Relaxed structures from a DFT study of W on B's site in BN (P63/mmc)

They can include metastable forms and reference structures, such as a clean host or a free molecule. Learned potentials proposed many of the starting structures, and made any amorphous part.

A periodic cell (B99N100W, charge +3), relaxed in r2SCAN+rVV10:
200
Lattice="12.5026 0 0 6.2513 10.8276 0 0 0 13.0573" pbc="T T T"
N 3.778 0.717 1.565
N 6.248 0.721 1.579
N 8.717 0.717 1.552
B 2.59 1.46 1.615
B 5.022 1.452 1.569
B 7.473 1.452 1.563
B 9.906 1.459 1.606
N 2.502 2.891 1.608
N 5.002 2.89 1.589
N 7.494 2.89 1.587
N 9.994 2.89 1.605
B 3.773 3.624 1.576
B 6.248 3.617 1.595
B 8.723 3.624 1.575
B 11.189 3.682 1.608
B 13.809 3.682 1.61
N 3.751 5.056 1.584
N 6.248 5.053 1.609
N 8.744 5.056 1.586
N 11.238 5.082 1.557
N 13.761 5.082 1.555
B 5.003 5.771 1.593
B 7.492 5.771 1.593
B 9.979 5.792 1.563
B 12.499 5.8 1.556
B 15.019 5.792 1.561
N 4.998 7.214 1.583
N 7.498 7.214 1.587
N 10 7.219 1.575
N 12.499 7.224 1.579
N 14.999 7.219 1.571
B 6.248 7.911 1.575
B 8.753 7.914 1.567
B 11.248 7.94 1.577
B 13.749 7.94 1.573
B 16.244 7.915 1.559
N 6.248 9.379 1.605
N 8.768 9.36 1.565
N 11.253 9.381 1.586
N 13.744 9.381 1.579
N 16.23 9.36 1.551
B 7.531 10.018 1.612
B 17.467 10.019 1.606
B 10.02 10.093 1.566
B 12.499 10.106 1.578
B 14.977 10.093 1.553
N 1.366 0.654 1.815
N 11.128 0.653 1.81
N 12.499 3.026 1.813
W 12.494 1.444 2.713
N 12.503 1.444 4.848
B 6.252 0.719 4.918
N 5.003 1.444 4.922
N 7.501 1.444 4.92
B 5.007 2.888 4.93
B 7.497 2.888 4.929
N 3.751 3.609 4.936
N 6.252 3.609 4.909
N 8.752 3.609 4.934
B 3.754 5.058 4.928
B 6.252 5.053 4.915
B 8.75 5.058 4.928
N 5.001 5.775 4.907
N 7.502 5.775 4.908
N 10.002 5.776 4.92
N 12.503 5.776 4.927
N 15.004 5.776 4.919
B 4.999 7.214 4.928
B 7.505 7.214 4.93
B 10.006 7.22 4.918
B 12.504 7.225 4.91
B 15.001 7.22 4.915
N 6.252 7.94 4.935
N 8.753 7.939 4.922
N 11.253 7.941 4.899
N 13.753 7.941 4.897
N 16.253 7.939 4.919
B 11.259 9.381 4.913
B 13.748 9.381 4.911
N 10.004 10.105 4.932
N 12.503 10.105 4.899
N 15.003 10.105 4.928
B 1.302 0.692 5.033
B 3.771 0.715 4.962
B 8.733 0.715 4.958
B 11.202 0.693 5.032
N 2.505 1.444 4.989
N 9.999 1.444 4.985
B 2.517 2.897 4.992
B 9.987 2.897 4.989
B 12.503 2.946 5.032
N 11.25 3.613 4.983
N 13.756 3.613 4.985
B 11.25 5.074 4.957
B 13.757 5.074 4.957
B 6.252 9.366 4.991
B 8.769 9.371 4.961
B 16.238 9.371 4.957
N 7.504 10.102 4.987
N 17.503 10.102 4.986
N 1.25 0.722 8.155
N 3.751 0.722 8.17
N 6.252 0.722 8.168
N 8.752 0.722 8.167
N 11.253 0.722 8.154
B 2.504 1.444 8.174
B 5.003 1.444 8.174
B 7.5 1.444 8.172
B 9.999 1.444 8.172
B 12.503 1.443 8.171
N 2.501 2.887 8.168
N 5.001 2.887 8.169
N 7.502 2.887 8.169
N 10.002 2.887 8.168
N 12.503 2.887 8.153
B 3.753 3.61 8.174
B 6.251 3.61 8.171
B 8.749 3.61 8.174
B 11.25 3.612 8.172
B 13.755 3.612 8.172
N 3.751 5.053 8.167
N 6.252 5.053 8.166
N 8.752 5.053 8.168
N 11.252 5.053 8.168
N 13.753 5.053 8.167
B 5.002 5.774 8.17
B 7.501 5.774 8.171
B 10.001 5.775 8.173
B 12.503 5.776 8.171
B 15.005 5.775 8.171
N 5.001 7.218 8.167
N 7.502 7.218 8.168
N 10.002 7.218 8.168
N 12.503 7.218 8.164
N 15.003 7.218 8.165
B 6.251 7.937 8.174
B 8.752 7.938 8.174
B 11.252 7.94 8.169
B 13.753 7.94 8.167
B 16.253 7.938 8.171
N 6.252 9.383 8.168
N 8.752 9.384 8.17
N 11.252 9.384 8.165
N 13.753 9.384 8.164
N 16.254 9.384 8.167
B 7.503 10.102 8.174
B 10.004 10.105 8.174
B 12.503 10.105 8.169
B 15.002 10.104 8.171
B 17.503 10.102 8.172
B 3.753 0.72 11.426
B 6.251 0.72 11.411
B 8.749 0.72 11.425
N 5.001 1.442 11.423
N 7.501 1.442 11.424
B 2.502 2.887 11.434
B 5.002 2.886 11.413
B 7.5 2.886 11.414
B 10 2.887 11.437
B 12.503 2.886 11.449
N 3.75 3.608 11.428
N 6.251 3.608 11.417
N 8.752 3.608 11.431
B 3.751 5.052 11.411
B 6.251 5.051 11.409
B 8.751 5.053 11.415
B 11.252 5.054 11.425
B 13.754 5.054 11.422
N 5.001 5.773 11.416
N 7.501 5.773 11.419
N 10.002 5.773 11.424
N 12.502 5.773 11.428
N 15.003 5.773 11.419
B 5.001 7.216 11.413
B 7.502 7.216 11.416
B 10.002 7.217 11.412
B 12.502 7.218 11.409
B 15.003 7.217 11.407
N 6.251 7.939 11.432
N 8.752 7.939 11.425
N 11.252 7.939 11.418
N 13.753 7.939 11.415
N 16.253 7.939 11.421
B 6.251 9.38 11.438
B 8.753 9.381 11.428
B 11.253 9.382 11.411
B 13.752 9.382 11.409
B 16.252 9.381 11.424
N 10.002 10.104 11.432
N 12.502 10.104 11.418
N 15.003 10.104 11.429
B 1.251 0.72 11.451
B 11.252 0.721 11.451
N 2.501 1.442 11.457
N 10.002 1.442 11.458
N 12.502 1.442 11.469
N 11.252 3.608 11.459
N 13.753 3.608 11.456
N 7.502 10.104 11.461
N 17.503 10.104 11.459

A periodic cell (B99N100W, charge +1, atomic moments summing to 1.8 μB), relaxed in r2SCAN+rVV10:
200
Lattice="12.5026 0 0 6.2513 10.8276 0 0 0 13.0573" pbc="T T T"
W 12.5 1.446 0.37
N 1.369 0.654 1.444
N 11.132 0.654 1.44
N 12.501 3.026 1.438
B 2.554 1.441 1.618
B 9.946 1.44 1.614
N 2.502 2.89 1.61
N 9.998 2.89 1.6
B 6.251 3.613 1.649
B 8.744 3.614 1.646
B 11.228 3.66 1.614
B 13.774 3.659 1.621
N 6.252 5.053 1.633
B 7.498 5.774 1.648
N 6.25 9.381 1.604
B 7.532 10.061 1.615
B 17.472 10.062 1.619
N 3.781 0.719 1.713
N 6.25 0.72 1.689
N 8.72 0.718 1.716
B 5.016 1.449 1.695
B 7.484 1.449 1.695
N 5.003 2.892 1.658
N 7.498 2.891 1.654
B 3.757 3.615 1.655
N 3.754 5.055 1.665
N 8.748 5.054 1.654
N 11.24 5.083 1.718
N 13.763 5.082 1.727
B 5.004 5.773 1.654
B 9.99 5.787 1.695
B 12.501 5.791 1.72
B 15.013 5.787 1.708
N 5.001 7.215 1.662
N 7.499 7.216 1.655
N 10.003 7.22 1.69
N 12.501 7.226 1.697
N 15.001 7.22 1.703
B 6.25 7.933 1.651
B 8.755 7.925 1.693
B 11.252 7.942 1.695
B 13.751 7.941 1.703
B 16.249 7.926 1.706
N 8.77 9.359 1.711
N 11.256 9.382 1.689
N 13.746 9.381 1.696
N 16.233 9.361 1.725
B 10.013 10.099 1.709
B 12.501 10.105 1.695
B 14.989 10.099 1.719
B 1.25 0.723 4.873
B 3.752 0.722 4.895
B 6.252 0.722 4.908
B 8.752 0.723 4.895
B 11.254 0.723 4.873
N 2.501 1.444 4.878
N 5.002 1.444 4.902
N 7.502 1.444 4.901
N 10.003 1.444 4.877
N 12.503 1.444 4.87
B 2.502 2.888 4.885
B 5.002 2.888 4.899
B 7.502 2.888 4.897
B 10.003 2.888 4.883
B 12.504 2.887 4.874
N 3.751 3.61 4.893
N 6.252 3.61 4.897
N 8.753 3.61 4.889
N 11.253 3.609 4.878
N 13.754 3.61 4.88
B 3.752 5.053 4.901
B 6.252 5.053 4.899
B 8.752 5.054 4.897
B 11.253 5.054 4.896
B 13.754 5.054 4.898
N 5.002 5.775 4.899
N 7.502 5.775 4.897
N 10.003 5.775 4.901
N 12.503 5.775 4.904
N 15.004 5.775 4.905
B 5.002 7.219 4.9
B 7.502 7.219 4.898
B 10.003 7.219 4.907
B 12.503 7.219 4.914
B 15.004 7.219 4.911
N 6.252 7.941 4.891
N 8.752 7.94 4.9
N 11.253 7.941 4.912
N 13.754 7.941 4.914
N 16.254 7.941 4.904
B 6.252 9.384 4.884
B 8.753 9.384 4.895
B 11.253 9.384 4.912
B 13.753 9.384 4.913
B 16.254 9.384 4.896
N 7.502 10.107 4.877
N 10.003 10.106 4.901
N 12.503 10.106 4.912
N 15.004 10.106 4.903
N 17.504 10.106 4.878
N 1.251 0.722 8.107
N 3.751 0.722 8.123
N 6.252 0.722 8.137
N 8.752 0.722 8.122
N 11.253 0.722 8.107
B 2.503 1.444 8.104
B 5.002 1.444 8.127
B 7.501 1.444 8.127
B 10 1.444 8.104
B 12.503 1.444 8.088
N 2.501 2.888 8.113
N 5.001 2.888 8.133
N 7.502 2.888 8.132
N 10.002 2.888 8.112
N 12.503 2.888 8.107
B 3.752 3.61 8.122
B 6.252 3.61 8.133
B 8.75 3.61 8.121
B 11.251 3.611 8.104
B 13.754 3.611 8.104
N 3.751 5.053 8.133
N 6.252 5.053 8.139
N 8.752 5.053 8.131
N 11.253 5.053 8.122
N 13.753 5.053 8.123
B 5.002 5.775 8.133
B 7.501 5.775 8.132
B 10.002 5.776 8.127
B 12.503 5.776 8.124
B 15.004 5.776 8.127
N 5.001 7.218 8.132
N 7.502 7.218 8.132
N 10.002 7.219 8.137
N 12.503 7.218 8.141
N 15.003 7.219 8.138
B 6.252 7.939 8.121
B 8.752 7.939 8.127
B 11.253 7.941 8.137
B 13.753 7.941 8.137
B 16.253 7.939 8.127
N 6.252 9.384 8.112
N 8.752 9.384 8.122
N 11.253 9.384 8.141
N 13.753 9.384 8.141
N 16.254 9.384 8.123
B 7.502 10.104 8.104
B 10.003 10.105 8.124
B 12.503 10.106 8.137
B 15.002 10.105 8.124
B 17.503 10.104 8.104
B 1.286 0.702 11.213
B 11.217 0.702 11.212
N 12.503 1.444 11.226
B 12.503 2.929 11.212
N 2.507 1.447 11.275
N 9.996 1.446 11.274
B 2.514 2.896 11.288
B 9.989 2.896 11.288
N 11.247 3.614 11.275
N 13.758 3.614 11.274
B 6.251 9.368 11.29
N 7.502 10.099 11.277
N 17.503 10.099 11.275
B 3.762 0.719 11.353
B 6.251 0.72 11.414
B 8.741 0.718 11.352
N 5.002 1.443 11.399
N 7.501 1.443 11.398
B 5.005 2.887 11.389
B 7.498 2.887 11.388
N 3.754 3.611 11.364
N 6.252 3.61 11.409
N 8.749 3.611 11.363
B 3.752 5.057 11.39
B 6.252 5.053 11.407
B 8.751 5.057 11.389
B 11.25 5.065 11.352
B 13.755 5.064 11.352
N 5.001 5.775 11.41
N 7.502 5.775 11.41
N 10.002 5.776 11.399
N 12.503 5.776 11.388
N 15.003 5.776 11.4
B 4.998 7.216 11.39
B 7.504 7.216 11.39
B 10.004 7.22 11.414
B 12.503 7.222 11.422
B 15.002 7.22 11.415
N 6.251 7.937 11.365
N 8.753 7.94 11.4
N 11.252 7.941 11.432
N 13.753 7.941 11.433
N 16.252 7.94 11.4
B 8.76 9.377 11.354
B 11.255 9.383 11.422
B 13.75 9.383 11.423
B 16.245 9.377 11.353
N 10.002 10.106 11.388
N 12.502 10.106 11.432
N 15.003 10.106 11.388

A periodic cell (B99N100W, charge -1), relaxed in r2SCAN+rVV10:
200
Lattice="12.5026 0 0 6.2513 10.8276 0 0 0 13.0573" pbc="T T T"
W 12.503 1.443 0.128
N 1.388 0.643 1.276
N 11.112 0.641 1.268
N 12.503 3.052 1.266
B 2.539 1.427 1.534
B 9.964 1.427 1.529
N 10.001 2.889 1.547
B 11.248 3.653 1.528
B 13.758 3.652 1.533
B 7.536 10.081 1.532
B 17.47 10.081 1.532
N 2.502 2.889 1.557
N 6.252 9.382 1.552
N 3.779 0.718 1.747
B 5.011 1.445 1.743
B 7.493 1.445 1.743
N 5.003 2.889 1.702
N 7.501 2.889 1.697
B 3.748 3.608 1.663
B 6.252 3.611 1.691
B 8.756 3.608 1.653
N 3.753 5.054 1.71
N 6.252 5.054 1.678
N 8.751 5.054 1.696
B 5.002 5.775 1.699
B 7.502 5.775 1.69
B 9.998 5.784 1.743
N 5.002 7.217 1.708
N 7.502 7.217 1.699
B 6.252 7.945 1.659
B 8.757 7.932 1.742
N 8.769 9.363 1.748
N 6.252 0.72 1.766
N 8.726 0.718 1.751
N 11.243 5.079 1.751
N 13.763 5.079 1.756
B 12.503 5.785 1.759
B 15.008 5.783 1.755
N 10.004 7.22 1.765
N 12.504 7.226 1.777
N 15.003 7.22 1.778
B 11.254 7.941 1.769
B 13.753 7.941 1.777
B 16.25 7.933 1.755
N 11.259 9.381 1.77
N 13.748 9.381 1.777
N 16.238 9.364 1.756
B 10.011 10.101 1.752
B 12.504 10.105 1.77
B 14.996 10.101 1.759
B 1.249 0.724 4.872
B 3.75 0.724 4.918
B 6.252 0.724 4.943
B 8.753 0.724 4.917
B 11.254 0.724 4.872
N 2.501 1.445 4.892
N 5.001 1.446 4.936
N 7.502 1.446 4.934
N 10.002 1.446 4.89
N 12.503 1.445 4.859
B 2.5 2.889 4.897
B 5.001 2.889 4.927
B 7.502 2.889 4.924
B 10.003 2.889 4.893
B 12.503 2.888 4.873
N 3.751 3.611 4.92
N 6.252 3.611 4.932
N 8.752 3.611 4.914
N 11.253 3.611 4.891
N 13.753 3.611 4.894
B 3.751 5.054 4.93
B 6.252 5.055 4.93
B 8.752 5.054 4.924
B 11.253 5.053 4.917
B 13.753 5.053 4.92
N 5.001 5.776 4.935
N 7.502 5.777 4.931
N 10.002 5.776 4.935
N 12.503 5.776 4.937
N 15.003 5.776 4.94
B 5.001 7.221 4.928
B 7.501 7.221 4.926
B 10.002 7.22 4.943
B 15.003 7.22 4.947
N 6.251 7.942 4.918
N 8.751 7.942 4.935
N 16.253 7.942 4.939
B 6.251 9.387 4.895
B 8.751 9.386 4.917
B 16.254 9.387 4.919
N 7.501 10.108 4.892
N 10.002 10.107 4.935
N 15.003 10.108 4.936
N 17.503 10.108 4.891
B 12.502 7.22 4.954
N 11.252 7.942 4.958
N 13.753 7.942 4.96
B 11.252 9.386 4.952
B 13.753 9.386 4.953
N 12.502 10.108 4.957
N 1.249 0.721 8.117
N 11.249 0.722 8.117
B 2.497 1.443 8.146
B 10.001 1.443 8.143
B 12.5 1.443 8.126
N 2.499 2.887 8.145
N 10 2.887 8.141
N 12.501 2.888 8.117
B 11.252 3.608 8.143
B 13.75 3.608 8.145
N 6.249 9.384 8.144
B 7.499 10.107 8.146
B 17.501 10.107 8.145
N 3.749 0.721 8.156
N 6.249 0.721 8.175
N 8.749 0.721 8.153
B 4.998 1.443 8.17
B 7.499 1.443 8.168
N 4.999 2.887 8.17
N 7.5 2.887 8.167
B 3.748 3.608 8.165
B 6.249 3.609 8.174
B 8.751 3.608 8.162
N 3.749 5.053 8.171
N 6.249 5.053 8.175
N 8.75 5.053 8.167
N 11.251 5.053 8.154
N 13.751 5.053 8.156
B 4.999 5.775 8.176
B 7.5 5.775 8.174
B 10.001 5.774 8.169
B 12.501 5.774 8.166
B 15 5.775 8.171
N 4.999 7.219 8.17
N 7.5 7.218 8.17
N 10.001 7.218 8.177
N 12.5 7.218 8.181
N 15.001 7.219 8.177
B 6.249 7.942 8.165
B 8.75 7.941 8.171
B 11.251 7.94 8.182
B 13.75 7.94 8.182
B 16.251 7.941 8.171
N 8.75 9.383 8.156
N 11.25 9.383 8.18
N 13.75 9.384 8.179
N 16.25 9.384 8.155
B 9.999 10.105 8.167
B 12.5 10.105 8.181
B 15.001 10.106 8.165
N 12.501 1.445 11
B 1.244 0.726 11.347
B 11.256 0.726 11.341
N 2.519 1.457 11.312
N 9.981 1.456 11.31
B 2.513 2.896 11.325
B 9.988 2.896 11.323
B 12.502 2.883 11.339
N 11.231 3.621 11.311
N 13.771 3.621 11.311
B 6.25 9.37 11.328
N 7.499 10.084 11.314
N 17.502 10.085 11.312
B 3.748 0.73 11.401
B 8.752 0.729 11.4
N 5.004 1.447 11.436
N 7.496 1.447 11.436
B 5.003 2.89 11.423
B 7.497 2.89 11.422
N 3.76 3.617 11.383
N 6.25 3.612 11.441
N 8.74 3.617 11.38
B 13.756 5.05 11.403
B 3.752 5.056 11.426
B 6.25 5.054 11.444
B 8.748 5.056 11.422
B 11.246 5.05 11.401
N 5.001 5.775 11.445
N 7.499 5.775 11.443
N 9.997 5.778 11.437
N 12.501 5.775 11.44
N 15.005 5.778 11.441
B 4.999 7.217 11.427
B 7.501 7.217 11.425
N 6.25 7.929 11.386
N 8.751 7.937 11.438
N 16.252 7.937 11.442
B 8.745 9.383 11.403
B 16.258 9.383 11.403
N 10 10.108 11.44
N 15.002 10.107 11.44
B 6.25 0.724 11.46
B 10 7.219 11.461
B 12.501 7.216 11.479
B 15.003 7.219 11.465
N 11.251 7.941 11.484
N 13.751 7.941 11.486
B 11.248 9.387 11.478
B 13.754 9.387 11.479
N 12.501 10.107 11.483

A periodic cell (B99N100W, charge -2, atomic moments summing to 0.8 μB), relaxed in r2SCAN+rVV10:
200
Lattice="12.5026 0 0 6.2513 10.8276 0 0 0 13.0573" pbc="T T T"
W 12.59 1.391 0.103
N 11.132 0.63 1.27
N 12.523 3.037 1.272
B 9.988 1.418 1.492
N 10.006 2.885 1.497
B 11.268 3.635 1.49
N 1.309 0.688 1.634
N 2.505 2.895 1.623
B 8.766 3.601 1.611
B 13.749 3.646 1.571
N 6.247 9.376 1.617
B 17.47 10.091 1.569
N 6.251 0.723 1.748
N 8.732 0.718 1.729
B 2.499 1.429 1.695
B 5.004 1.444 1.739
B 7.499 1.442 1.716
N 5.005 2.889 1.698
N 7.503 2.887 1.667
B 3.745 3.607 1.672
B 6.254 3.608 1.671
N 3.752 5.056 1.698
N 6.252 5.053 1.658
N 8.753 5.052 1.667
N 11.246 5.073 1.723
B 5 5.776 1.68
B 7.504 5.773 1.671
B 10.002 5.778 1.714
B 12.5 5.785 1.749
N 4.999 7.216 1.697
N 7.502 7.214 1.698
N 10.001 7.219 1.748
B 6.251 7.947 1.669
B 8.753 7.938 1.739
B 7.513 10.113 1.693
N 3.769 0.722 1.784
N 13.76 5.083 1.773
B 15.004 5.783 1.751
N 12.499 7.229 1.769
N 14.999 7.221 1.77
B 11.249 7.944 1.759
B 13.749 7.943 1.769
B 16.247 7.936 1.751
N 8.76 9.368 1.784
N 11.253 9.384 1.768
N 13.743 9.383 1.77
N 16.232 9.363 1.776
B 10.001 10.106 1.778
B 12.498 10.108 1.759
B 14.994 10.103 1.753
B 1.248 0.726 4.86
B 3.749 0.725 4.915
B 6.252 0.725 4.932
B 8.755 0.725 4.9
B 11.256 0.726 4.859
N 2.501 1.446 4.893
N 5.002 1.446 4.93
N 7.503 1.446 4.92
N 10.003 1.446 4.874
N 12.503 1.446 4.863
B 2.5 2.889 4.889
B 5.002 2.89 4.916
B 7.504 2.89 4.907
B 10.005 2.889 4.873
B 12.504 2.887 4.859
N 3.752 3.612 4.912
N 6.253 3.612 4.918
N 8.753 3.611 4.896
N 11.253 3.611 4.873
N 13.754 3.611 4.884
B 3.752 5.054 4.917
B 6.252 5.055 4.915
B 8.753 5.054 4.906
B 11.254 5.053 4.899
B 13.754 5.053 4.906
N 5.002 5.777 4.922
N 7.502 5.777 4.917
N 10.003 5.776 4.919
N 12.503 5.777 4.924
N 15.004 5.777 4.929
B 5.002 7.221 4.917
B 7.502 7.221 4.916
B 10.002 7.22 4.931
B 12.503 7.219 4.94
B 15.005 7.22 4.934
N 6.252 7.942 4.912
N 8.752 7.942 4.93
N 11.253 7.942 4.948
N 13.754 7.942 4.949
N 16.255 7.942 4.929
B 6.252 9.388 4.89
B 8.751 9.387 4.914
B 11.252 9.387 4.944
B 13.755 9.387 4.941
B 16.256 9.388 4.907
N 7.502 10.108 4.893
N 10.003 10.108 4.934
N 12.503 10.108 4.949
N 15.004 10.108 4.924
N 17.504 10.108 4.885
N 1.25 0.721 8.111
N 3.75 0.72 8.134
N 6.249 0.721 8.149
N 8.748 0.721 8.133
N 11.25 0.721 8.114
B 2.497 1.442 8.135
B 4.998 1.443 8.147
B 7.5 1.442 8.145
B 10.002 1.442 8.136
B 12.501 1.443 8.132
N 2.499 2.887 8.131
N 5 2.887 8.145
N 7.501 2.887 8.14
N 10.001 2.886 8.122
N 12.501 2.888 8.114
B 3.747 3.607 8.146
B 6.251 3.608 8.148
B 8.753 3.607 8.139
B 11.253 3.608 8.136
B 13.748 3.607 8.139
N 3.749 5.052 8.148
N 6.25 5.053 8.149
N 8.75 5.053 8.139
N 11.251 5.054 8.132
N 13.751 5.054 8.138
B 7.501 5.775 8.148
B 10.002 5.773 8.145
B 12.501 5.774 8.146
N 4.999 7.218 8.147
N 7.5 7.218 8.144
N 10.001 7.218 8.149
B 6.249 7.943 8.145
B 8.751 7.941 8.147
N 6.25 9.384 8.131
N 8.751 9.383 8.134
N 16.25 9.383 8.139
B 7.5 10.108 8.136
B 10 10.105 8.144
B 15.002 10.106 8.147
B 17.502 10.108 8.139
B 4.999 5.775 8.152
B 15 5.774 8.151
N 12.501 7.219 8.155
N 15.001 7.218 8.154
B 11.251 7.94 8.157
B 13.751 7.94 8.16
B 16.251 7.941 8.151
N 11.251 9.383 8.154
N 13.75 9.383 8.155
B 12.501 10.105 8.157
N 12.511 1.438 10.992
B 1.252 0.722 11.324
N 2.528 1.459 11.271
N 9.975 1.458 11.264
B 2.508 2.898 11.3
B 9.989 2.895 11.276
N 8.735 3.619 11.326
N 11.226 3.624 11.263
N 13.771 3.623 11.302
B 6.245 9.372 11.302
N 7.502 10.075 11.273
N 17.5 10.083 11.303
B 3.75 0.731 11.37
B 6.252 0.727 11.431
B 8.757 0.734 11.359
B 11.264 0.742 11.405
N 5.005 1.448 11.406
N 7.494 1.449 11.391
B 5.002 2.891 11.391
B 7.497 2.891 11.378
B 12.491 2.867 11.405
N 3.761 3.618 11.351
N 6.248 3.614 11.405
B 11.244 5.042 11.358
B 13.754 5.045 11.381
B 3.75 5.057 11.397
B 6.248 5.055 11.41
B 8.746 5.056 11.377
N 5 5.775 11.414
N 7.496 5.775 11.406
N 9.994 5.778 11.391
N 12.499 5.776 11.415
N 15.005 5.779 11.41
B 4.997 7.217 11.397
B 7.499 7.216 11.391
B 9.998 7.215 11.43
B 15.003 7.218 11.439
N 6.248 7.927 11.351
N 8.75 7.934 11.405
N 16.251 7.936 11.41
B 8.743 9.38 11.371
B 16.261 9.387 11.382
N 10.001 10.107 11.411
N 15 10.107 11.415
B 12.501 7.213 11.46
N 11.249 7.94 11.463
N 13.751 7.941 11.469
B 11.248 9.386 11.458
B 13.756 9.388 11.461
N 12.5 10.108 11.464

A periodic cell (B99N100W, atomic moments summing to 0.9 μB), relaxed in r2SCAN+rVV10:
200
Lattice="12.5026 0 0 6.2513 10.8276 0 0 0 13.0573" pbc="T T T"
W 12.515 1.451 0.252
N 1.381 0.624 1.32
N 12.482 3.052 1.316
N 11.153 0.665 1.428
B 2.54 1.427 1.551
B 9.971 1.437 1.601
N 2.494 2.885 1.565
N 9.998 2.896 1.588
B 3.746 3.608 1.649
B 11.227 3.669 1.569
B 13.757 3.653 1.553
N 6.256 9.377 1.589
B 7.539 10.055 1.569
B 17.482 10.083 1.602
N 3.778 0.718 1.717
N 6.254 0.722 1.736
B 5.014 1.446 1.716
B 7.495 1.447 1.73
N 4.999 2.889 1.677
N 7.498 2.891 1.688
B 6.249 3.612 1.675
B 8.747 3.613 1.663
N 3.75 5.052 1.683
N 6.25 5.053 1.661
N 8.748 5.057 1.689
N 11.239 5.089 1.746
N 13.762 5.079 1.725
B 5.001 5.772 1.681
B 7.499 5.774 1.68
B 9.992 5.789 1.734
B 12.503 5.791 1.739
B 15.01 5.786 1.723
N 5.001 7.214 1.695
N 7.502 7.215 1.69
N 10.006 7.222 1.744
N 12.506 7.228 1.748
N 15.004 7.222 1.748
B 6.251 7.935 1.664
B 8.758 7.925 1.734
B 11.256 7.943 1.746
B 16.252 7.934 1.739
N 8.776 9.355 1.741
N 11.261 9.383 1.74
B 10.015 10.099 1.732
B 12.507 10.107 1.743
N 8.731 0.722 1.751
B 13.756 7.945 1.75
N 13.753 9.385 1.751
N 16.243 9.367 1.753
B 15 10.104 1.753
B 1.25 0.721 4.867
B 3.751 0.721 4.903
B 6.252 0.721 4.93
B 8.753 0.721 4.913
B 11.253 0.721 4.872
N 2.501 1.443 4.878
N 5.001 1.443 4.919
N 7.502 1.443 4.925
N 10.002 1.442 4.889
N 12.503 1.442 4.859
B 2.501 2.886 4.883
B 5.001 2.887 4.912
B 7.502 2.886 4.916
B 10.003 2.886 4.89
B 12.503 2.885 4.868
N 3.751 3.608 4.903
N 6.252 3.608 4.918
N 8.752 3.608 4.907
N 11.253 3.608 4.884
N 13.753 3.608 4.88
B 3.751 5.052 4.914
B 6.252 5.052 4.918
B 8.752 5.051 4.915
B 11.253 5.051 4.907
B 13.753 5.051 4.906
N 5.001 5.773 4.92
N 7.502 5.773 4.919
N 10.002 5.773 4.922
N 12.503 5.773 4.921
N 15.003 5.773 4.922
B 5.001 7.217 4.919
B 7.502 7.217 4.916
B 10.002 7.217 4.93
B 12.503 7.217 4.937
B 15.004 7.217 4.933
N 6.251 7.939 4.91
N 8.752 7.939 4.922
N 11.253 7.939 4.939
N 13.753 7.939 4.943
N 16.254 7.939 4.928
B 6.251 9.383 4.892
B 8.752 9.383 4.906
B 11.253 9.383 4.936
B 13.754 9.383 4.941
B 16.254 9.383 4.915
N 7.502 10.105 4.884
N 10.002 10.105 4.919
N 12.503 10.105 4.941
N 15.003 10.104 4.929
N 17.504 10.105 4.891
N 1.248 0.721 8.1
N 3.75 0.721 8.125
N 11.25 0.721 8.114
B 2.5 1.443 8.103
B 5 1.443 8.142
B 10 1.442 8.134
B 12.498 1.442 8.099
N 2.499 2.887 8.108
N 4.999 2.887 8.144
N 10 2.887 8.13
N 12.5 2.887 8.1
B 3.749 3.609 8.13
B 8.749 3.608 8.146
B 11.248 3.61 8.114
B 13.751 3.609 8.105
N 3.749 5.053 8.144
N 8.75 5.052 8.15
N 11.251 5.053 8.13
N 13.751 5.053 8.126
B 10 5.774 8.144
B 12.501 5.775 8.135
B 15.001 5.775 8.142
B 6.249 7.939 8.148
B 8.75 7.939 8.145
N 6.249 9.383 8.132
N 8.75 9.383 8.13
B 7.499 10.104 8.115
B 10 10.104 8.136
B 17.5 10.105 8.135
N 6.249 0.721 8.159
N 8.749 0.721 8.154
B 7.5 1.443 8.158
N 7.499 2.887 8.155
B 6.249 3.609 8.153
N 6.249 5.053 8.157
B 4.999 5.775 8.154
B 7.5 5.774 8.154
N 4.999 7.218 8.157
N 7.5 7.218 8.151
N 10 7.218 8.152
N 12.501 7.218 8.156
N 15.001 7.218 8.16
B 11.25 7.939 8.155
B 13.75 7.94 8.163
B 16.251 7.94 8.159
N 11.25 9.383 8.156
N 13.75 9.383 8.169
N 16.25 9.383 8.155
B 12.5 10.105 8.162
B 15.001 10.105 8.161
N 12.515 1.451 11.112
B 1.28 0.712 11.188
N 2.516 1.45 11.24
B 12.509 2.918 11.187
N 13.766 3.62 11.24
B 2.516 2.897 11.266
B 9.989 2.889 11.332
N 11.247 3.616 11.27
B 6.246 9.373 11.334
N 7.505 10.098 11.271
B 3.762 0.722 11.352
B 6.254 0.723 11.448
B 8.753 0.728 11.437
N 5.004 1.445 11.412
N 7.499 1.446 11.439
N 9.989 1.457 11.385
B 5.005 2.889 11.402
B 7.5 2.889 11.419
N 3.756 3.613 11.362
N 6.251 3.611 11.43
N 8.747 3.615 11.378
B 3.753 5.056 11.404
B 6.252 5.054 11.428
B 8.751 5.056 11.404
B 11.251 5.059 11.361
B 13.758 5.064 11.352
N 5.002 5.774 11.433
N 7.502 5.775 11.425
N 10.002 5.777 11.415
N 12.504 5.776 11.395
N 15.005 5.777 11.415
B 5.001 7.217 11.423
B 7.503 7.217 11.406
B 10.004 7.22 11.438
N 6.253 7.934 11.382
N 8.753 7.94 11.416
N 16.254 7.938 11.444
B 8.756 9.38 11.361
B 16.259 9.383 11.44
N 10.004 10.107 11.395
N 17.508 10.089 11.387
B 11.256 0.725 11.481
B 12.505 7.221 11.45
B 15.005 7.221 11.451
N 11.253 7.941 11.46
N 13.754 7.941 11.472
B 11.255 9.385 11.45
B 13.758 9.387 11.48
N 12.504 10.107 11.471
N 15.006 10.108 11.475
